Relaxed structures: Ba2ZrTiN4

In Ba2ZrTiN4, every Ba atom was replaced by Ca, Sr or Pb. Each began in the structure of Ba2ZrTiN4, and the atoms and the lattice relaxed within its symmetry.

Ba2ZrTiN4 (P4mm), relaxed in r2SCAN (VASP):
{"group": "P4mm", "cell": {"a": 4.067, "c": 8.285}, "sites": [["Ba", "1a", 0, 0, 0.0012], ["Ba", "1b", 0.5, 0.5, 0.3199], ["N", "1a", 0, 0, 0.3537], ["N", "1b", 0.5, 0.5, 0.9833], ["N", "2c", 0, 0.5, 0.6932], ["Ti", "1b", 0.5, 0.5, 0.7644], ["Zr", "1a", 0, 0, 0.5956]]}

Ba2ZrTiN4 (P4mm), relaxed in PBEsol (Quantum ESPRESSO):
{"group": "P4mm", "cell": {"a": 4.036, "c": 8.221}, "sites": [["Ba", "1a", 0, 0, 0.9998], ["Ba", "1b", 0.5, 0.5, 0.3194], ["N", "1a", 0, 0, 0.3533], ["N", "1b", 0.5, 0.5, 0.9836], ["N", "2c", 0, 0.5, 0.6943], ["Ti", "1b", 0.5, 0.5, 0.7636], ["Zr", "1a", 0, 0, 0.5961]]}

Ca2ZrTiN4 (P4mm), relaxed in r2SCAN (VASP):
{"group": "P4mm", "cell": {"a": 3.863, "c": 7.906}, "sites": [["Ca", "1a", 0, 0, 0.0196], ["Ca", "1b", 0.5, 0.5, 0.2989], ["N", "1a", 0, 0, 0.3247], ["N", "1b", 0.5, 0.5, 0.0087], ["N", "2c", 0, 0.5, 0.6962], ["Ti", "1b", 0.5, 0.5, 0.7773], ["Zr", "1a", 0, 0, 0.5827]]}

Pb2ZrTiN4 (P4mm), unstable to distortion according to a learned potential, relaxed in r2SCAN (VASP):
{"group": "P4mm", "cell": {"a": 3.97, "c": 7.83}, "sites": [["N", "1a", 0, 0, 0.3216], ["N", "1b", 0.5, 0.5, 0.0102], ["N", "2c", 0, 0.5, 0.6905], ["Pb", "1a", 0, 0, 0.0255], ["Pb", "1b", 0.5, 0.5, 0.3076], ["Ti", "1b", 0.5, 0.5, 0.7721], ["Zr", "1a", 0, 0, 0.5864]]}

Pb2ZrTiN4 (P4mm), held on the lattice of Ba2ZrTiN4, relaxed in r2SCAN (VASP):
{"group": "P4mm", "cell": {"a": 4.067, "c": 8.283}, "sites": [["N", "1a", 0, 0, 0.3333], ["N", "1b", 0.5, 0.5, 0.9982], ["N", "2c", 0, 0.5, 0.6887], ["Pb", "1a", 0, 0, 0.0368], ["Pb", "1b", 0.5, 0.5, 0.2979], ["Ti", "1b", 0.5, 0.5, 0.7704], ["Zr", "1a", 0, 0, 0.5902]]}

Pb2ZrTiN4 (P4mm), held on the lattice of Ba2ZrTiN4, relaxed in PBEsol (Quantum ESPRESSO):
{"group": "P4mm", "cell": {"a": 4.036, "c": 8.22}, "sites": [["N", "1a", 0, 0, 0.3337], ["N", "1b", 0.5, 0.5, 0.9979], ["N", "2c", 0, 0.5, 0.6894], ["Pb", "1a", 0, 0, 0.0347], ["Pb", "1b", 0.5, 0.5, 0.2992], ["Ti", "1b", 0.5, 0.5, 0.7693], ["Zr", "1a", 0, 0, 0.5908]]}
